Relaxed structures: Pb3ZrTiRuO9

Biaxial strain was applied to Pb3ZrTiRuO9 in the (100) plane. Positive strain is tensile. Indices refer to the conventional cell of the ordered crystal (Amm2). The atoms and the rest of the lattice relaxed, so that the only stress is the imposed one.

Pb3ZrTiRuO9 (Amm2), spin-polarized, unstable to distortion according to a learned potential, relaxed in r2SCAN+rVV10:
{"group": "Amm2", "cell": {"a": 4.011, "b": 5.67, "c": 17.171}, "sites": [["O", "2a", 0, 0, 0.1822], ["O", "2a", 0, 0, 0.5042], ["O", "2a", 0, 0, 0.8407], ["O", "4e", 0.5, 0.2345, 0.5851], ["O", "4e", 0.5, 0.2425, 0.9208], ["O", "4e", 0.5, 0.2472, 0.7589], ["Pb", "2a", 0, 0, 0.3278], ["Pb", "2a", 0, 0, 0.6478], ["Pb", "2a", 0, 0, 0.9779], ["Ru", "2b", 0.5, 0, 0.497], ["Ti", "2b", 0.5, 0, 0.8288], ["Zr", "2b", 0.5, 0, 0.1639]]}

Pb3ZrTiRuO9 (Amm2), spin-polarized, unstable to distortion according to a learned potential, relaxed in HSE06:
{"group": "Amm2", "cell": {"a": 4.003, "b": 5.677, "c": 17.242}, "sites": [["O", "2a", 0, 0, 0.1823], ["O", "2a", 0, 0, 0.5037], ["O", "2a", 0, 0, 0.8411], ["O", "4e", 0.5, 0.2339, 0.586], ["O", "4e", 0.5, 0.2435, 0.9218], ["O", "4e", 0.5, 0.2469, 0.7598], ["Pb", "2a", 0, 0, 0.3275], ["Pb", "2a", 0, 0, 0.6451], ["Pb", "2a", 0, 0, 0.9762], ["Ru", "2b", 0.5, 0, 0.4973], ["Ti", "2b", 0.5, 0, 0.8277], ["Zr", "2b", 0.5, 0, 0.1637]]}

Pb3ZrTiRuO9 (Amm2), -1.2% biaxial strain in the (100) plane, spin-polarized, relaxed in r2SCAN:
{"group": "Amm2", "cell": {"a": 4.058, "b": 5.619, "c": 17.062}, "sites": [["O", "2a", 0, 0, 0.1807], ["O", "2a", 0, 0, 0.504], ["O", "2a", 0, 0, 0.8404], ["O", "4e", 0.5, 0.2345, 0.585], ["O", "4e", 0.5, 0.2415, 0.9206], ["O", "4e", 0.5, 0.248, 0.7591], ["Pb", "2a", 0, 0, 0.3272], ["Pb", "2a", 0, 0, 0.6481], ["Pb", "2a", 0, 0, 0.9785], ["Ru", "2b", 0.5, 0, 0.4971], ["Ti", "2b", 0.5, 0, 0.83], ["Zr", "2b", 0.5, 0, 0.1646]]}

Pb3ZrTiRuO9 (Amm2), -1.2% biaxial strain in the (100) plane, spin-polarized, relaxed in PBEsol:
{"group": "Amm2", "cell": {"a": 4.027, "b": 5.59, "c": 16.934}, "sites": [["O", "2a", 0, 0, 0.1806], ["O", "2a", 0, 0, 0.5033], ["O", "2a", 0, 0, 0.8395], ["O", "4e", 0.5, 0.2361, 0.5834], ["O", "4e", 0.5, 0.2437, 0.9193], ["O", "4e", 0.5, 0.2453, 0.7573], ["Pb", "2a", 0, 0, 0.3285], ["Pb", "2a", 0, 0, 0.6535], ["Pb", "2a", 0, 0, 0.9805], ["Ru", "2b", 0.5, 0, 0.4977], ["Ti", "2b", 0.5, 0, 0.8317], ["Zr", "2b", 0.5, 0, 0.1647]]}

Pb3ZrTiRuO9 (Amm2), -1.2% biaxial strain in the (100) plane, spin-polarized, relaxed in r2SCAN+rVV10:
{"group": "Amm2", "cell": {"a": 4.045, "b": 5.602, "c": 16.964}, "sites": [["O", "2a", 0, 0, 0.1805], ["O", "2a", 0, 0, 0.5035], ["O", "2a", 0, 0, 0.8401], ["O", "4e", 0.5, 0.2346, 0.5844], ["O", "4e", 0.5, 0.2414, 0.9201], ["O", "4e", 0.5, 0.2474, 0.7584], ["Pb", "2a", 0, 0, 0.328], ["Pb", "2a", 0, 0, 0.6501], ["Pb", "2a", 0, 0, 0.9797], ["Ru", "2b", 0.5, 0, 0.4971], ["Ti", "2b", 0.5, 0, 0.8305], ["Zr", "2b", 0.5, 0, 0.1647]]}

Pb3ZrTiRuO9 (Amm2), -1.2% biaxial strain in the (100) plane, spin-polarized, relaxed in HSE06:
{"group": "Amm2", "cell": {"a": 4.035, "b": 5.61, "c": 17.038}, "sites": [["O", "2a", 0, 0, 0.1807], ["O", "2a", 0, 0, 0.503], ["O", "2a", 0, 0, 0.8406], ["O", "4e", 0.5, 0.234, 0.5853], ["O", "4e", 0.5, 0.242, 0.9209], ["O", "4e", 0.5, 0.2472, 0.7593], ["Pb", "2a", 0, 0, 0.3278], ["Pb", "2a", 0, 0, 0.6475], ["Pb", "2a", 0, 0, 0.9779], ["Ru", "2b", 0.5, 0, 0.4974], ["Ti", "2b", 0.5, 0, 0.8296], ["Zr", "2b", 0.5, 0, 0.1646]]}

Pb3ZrTiRuO9 (Amm2), +1.2% biaxial strain in the (100) plane, spin-polarized, relaxed in r2SCAN:
{"group": "Amm2", "cell": {"a": 3.989, "b": 5.756, "c": 17.476}, "sites": [["O", "2a", 0, 0, 0.184], ["O", "2a", 0, 0, 0.5053], ["O", "2a", 0, 0, 0.8414], ["O", "4e", 0.5, 0.2348, 0.5863], ["O", "4e", 0.5, 0.2445, 0.9223], ["O", "4e", 0.5, 0.247, 0.7599], ["Pb", "2a", 0, 0, 0.3266], ["Pb", "2a", 0, 0, 0.6441], ["Pb", "2a", 0, 0, 0.9753], ["Ru", "2b", 0.5, 0, 0.497], ["Ti", "2b", 0.5, 0, 0.8264], ["Zr", "2b", 0.5, 0, 0.1628]]}

Pb3ZrTiRuO9 (Amm2), +1.2% biaxial strain in the (100) plane, spin-polarized, relaxed in PBEsol:
{"group": "Amm2", "cell": {"a": 3.95, "b": 5.726, "c": 17.346}, "sites": [["O", "2a", 0, 0, 0.1848], ["O", "2a", 0, 0, 0.5047], ["O", "2a", 0, 0, 0.8406], ["O", "4e", 0.5, 0.2359, 0.5849], ["O", "4e", 0.5, 0.2445, 0.7579], ["O", "4e", 0.5, 0.246, 0.9207], ["Pb", "2a", 0, 0, 0.3286], ["Pb", "2a", 0, 0, 0.6492], ["Pb", "2a", 0, 0, 0.9764], ["Ru", "2b", 0.5, 0, 0.4982], ["Ti", "2b", 0.5, 0, 0.8275], ["Zr", "2b", 0.5, 0, 0.1628]]}

Pb3ZrTiRuO9 (Amm2), +1.2% biaxial strain in the (100) plane, spin-polarized, relaxed in r2SCAN+rVV10:
{"group": "Amm2", "cell": {"a": 3.977, "b": 5.738, "c": 17.376}, "sites": [["O", "2a", 0, 0, 0.184], ["O", "2a", 0, 0, 0.5049], ["O", "2a", 0, 0, 0.8412], ["O", "4e", 0.5, 0.2346, 0.5857], ["O", "4e", 0.5, 0.2441, 0.9216], ["O", "4e", 0.5, 0.2468, 0.7593], ["Pb", "2a", 0, 0, 0.3276], ["Pb", "2a", 0, 0, 0.6458], ["Pb", "2a", 0, 0, 0.9763], ["Ru", "2b", 0.5, 0, 0.497], ["Ti", "2b", 0.5, 0, 0.8269], ["Zr", "2b", 0.5, 0, 0.1629]]}

Pb3ZrTiRuO9 (Amm2), +1.2% biaxial strain in the (100) plane, spin-polarized, relaxed in HSE06:
{"group": "Amm2", "cell": {"a": 3.968, "b": 5.747, "c": 17.452}, "sites": [["O", "2a", 0, 0, 0.1839], ["O", "2a", 0, 0, 0.5042], ["O", "2a", 0, 0, 0.8415], ["O", "4e", 0.5, 0.2343, 0.5867], ["O", "4e", 0.5, 0.2458, 0.9227], ["O", "4e", 0.5, 0.2459, 0.7601], ["Pb", "2a", 0, 0, 0.3274], ["Pb", "2a", 0, 0, 0.6436], ["Pb", "2a", 0, 0, 0.9747], ["Ru", "2b", 0.5, 0, 0.4974], ["Ti", "2b", 0.5, 0, 0.8257], ["Zr", "2b", 0.5, 0, 0.1626]]}

Pb3ZrTiRuO9 (Amm2), +2.4% biaxial strain in the (100) plane, spin-polarized, relaxed in r2SCAN:
{"group": "Amm2", "cell": {"a": 3.958, "b": 5.824, "c": 17.683}, "sites": [["O", "2a", 0, 0, 0.1854], ["O", "2a", 0, 0, 0.506], ["O", "2a", 0, 0, 0.842], ["O", "4e", 0.5, 0.2353, 0.587], ["O", "4e", 0.5, 0.2462, 0.7603], ["O", "4e", 0.5, 0.2468, 0.9233], ["Pb", "2a", 0, 0, 0.3261], ["Pb", "2a", 0, 0, 0.6423], ["Pb", "2a", 0, 0, 0.9739], ["Ru", "2b", 0.5, 0, 0.497], ["Ti", "2b", 0.5, 0, 0.8244], ["Zr", "2b", 0.5, 0, 0.1616]]}

Pb3ZrTiRuO9 (Amm2), +2.4% biaxial strain in the (100) plane, spin-polarized, relaxed in PBEsol (doubtful):
{"group": "Amm2", "cell": {"a": 3.88, "b": 5.794, "c": 17.552}, "sites": [["O", "2a", 0, 0, 0.1877], ["O", "2a", 0, 0, 0.5036], ["O", "2a", 0, 0, 0.841], ["O", "4e", 0.5, 0.2359, 0.5856], ["O", "4e", 0.5, 0.2406, 0.7566], ["O", "4e", 0.5, 0.2495, 0.9204], ["Pb", "2a", 0, 0, 0.3311], ["Pb", "2a", 0, 0, 0.6516], ["Pb", "2a", 0, 0, 0.9745], ["Ru", "2b", 0.5, 0, 0.4992], ["Ti", "2b", 0.5, 0, 0.8248], ["Zr", "2b", 0.5, 0, 0.1614]]}

Pb3ZrTiRuO9 (Amm2), +2.4% biaxial strain in the (100) plane, spin-polarized, relaxed in r2SCAN+rVV10:
{"group": "Amm2", "cell": {"a": 3.945, "b": 5.806, "c": 17.582}, "sites": [["O", "2a", 0, 0, 0.1855], ["O", "2a", 0, 0, 0.5055], ["O", "2a", 0, 0, 0.8418], ["O", "4e", 0.5, 0.235, 0.5864], ["O", "4e", 0.5, 0.2459, 0.7596], ["O", "4e", 0.5, 0.2463, 0.9225], ["Pb", "2a", 0, 0, 0.3274], ["Pb", "2a", 0, 0, 0.6441], ["Pb", "2a", 0, 0, 0.9748], ["Ru", "2b", 0.5, 0, 0.4971], ["Ti", "2b", 0.5, 0, 0.8249], ["Zr", "2b", 0.5, 0, 0.1618]]}

Pb3ZrTiRuO9 (Amm2), +2.4% biaxial strain in the (100) plane, spin-polarized, relaxed in HSE06:
{"group": "Amm2", "cell": {"a": 3.937, "b": 5.815, "c": 17.659}, "sites": [["O", "2a", 0, 0, 0.1853], ["O", "2a", 0, 0, 0.5049], ["O", "2a", 0, 0, 0.842], ["O", "4e", 0.5, 0.2349, 0.5874], ["O", "4e", 0.5, 0.245, 0.7603], ["O", "4e", 0.5, 0.2485, 0.9238], ["Pb", "2a", 0, 0, 0.327], ["Pb", "2a", 0, 0, 0.642], ["Pb", "2a", 0, 0, 0.9733], ["Ru", "2b", 0.5, 0, 0.4975], ["Ti", "2b", 0.5, 0, 0.8236], ["Zr", "2b", 0.5, 0, 0.1614]]}

Pb3ZrTiRuO9 (Amm2), +2.4% biaxial strain in the (100) plane, other dimensions held, spin-polarized, relaxed in r2SCAN:
{"group": "Amm2", "cell": {"a": 4.023, "b": 5.824, "c": 17.683}, "sites": [["O", "2a", 0, 0, 0.1842], ["O", "2a", 0, 0, 0.5059], ["O", "2a", 0, 0, 0.8418], ["O", "4e", 0.5, 0.2354, 0.5875], ["O", "4e", 0.5, 0.246, 0.9238], ["O", "4e", 0.5, 0.2469, 0.7611], ["Pb", "2a", 0, 0, 0.3247], ["Pb", "2a", 0, 0, 0.641], ["Pb", "2a", 0, 0, 0.9735], ["Ru", "2b", 0.5, 0, 0.497], ["Ti", "2b", 0.5, 0, 0.8252], ["Zr", "2b", 0.5, 0, 0.1621]]}

Pb3ZrTiRuO9 (Amm2), +2.4% biaxial strain in the (100) plane, other dimensions held, spin-polarized, relaxed in PBEsol:
{"group": "Amm2", "cell": {"a": 3.99, "b": 5.794, "c": 17.552}, "sites": [["O", "2a", 0, 0, 0.1845], ["O", "2a", 0, 0, 0.5059], ["O", "2a", 0, 0, 0.841], ["O", "4e", 0.5, 0.2359, 0.5862], ["O", "4e", 0.5, 0.2457, 0.7596], ["O", "4e", 0.5, 0.2471, 0.9226], ["Pb", "2a", 0, 0, 0.3267], ["Pb", "2a", 0, 0, 0.6444], ["Pb", "2a", 0, 0, 0.9742], ["Ru", "2b", 0.5, 0, 0.4982], ["Ti", "2b", 0.5, 0, 0.826], ["Zr", "2b", 0.5, 0, 0.1625]]}

Pb3ZrTiRuO9 (Amm2), +2.4% biaxial strain in the (100) plane, other dimensions held, spin-polarized, relaxed in r2SCAN+rVV10:
{"group": "Amm2", "cell": {"a": 4.011, "b": 5.806, "c": 17.582}, "sites": [["O", "2a", 0, 0, 0.1841], ["O", "2a", 0, 0, 0.5056], ["O", "2a", 0, 0, 0.8417], ["O", "4e", 0.5, 0.2349, 0.5869], ["O", "4e", 0.5, 0.2453, 0.9231], ["O", "4e", 0.5, 0.2469, 0.7605], ["Pb", "2a", 0, 0, 0.3259], ["Pb", "2a", 0, 0, 0.6424], ["Pb", "2a", 0, 0, 0.9744], ["Ru", "2b", 0.5, 0, 0.497], ["Ti", "2b", 0.5, 0, 0.8256], ["Zr", "2b", 0.5, 0, 0.1624]]}

Pb3ZrTiRuO9 (Amm2), +2.4% biaxial strain in the (100) plane, other dimensions held, spin-polarized, relaxed in HSE06:
{"group": "Amm2", "cell": {"a": 4.001, "b": 5.815, "c": 17.659}, "sites": [["O", "2a", 0, 0, 0.1841], ["O", "2a", 0, 0, 0.5049], ["O", "2a", 0, 0, 0.8419], ["O", "4e", 0.5, 0.2351, 0.5878], ["O", "4e", 0.5, 0.2456, 0.7612], ["O", "4e", 0.5, 0.2477, 0.9244], ["Pb", "2a", 0, 0, 0.3255], ["Pb", "2a", 0, 0, 0.6404], ["Pb", "2a", 0, 0, 0.9728], ["Ru", "2b", 0.5, 0, 0.4974], ["Ti", "2b", 0.5, 0, 0.8243], ["Zr", "2b", 0.5, 0, 0.1619]]}
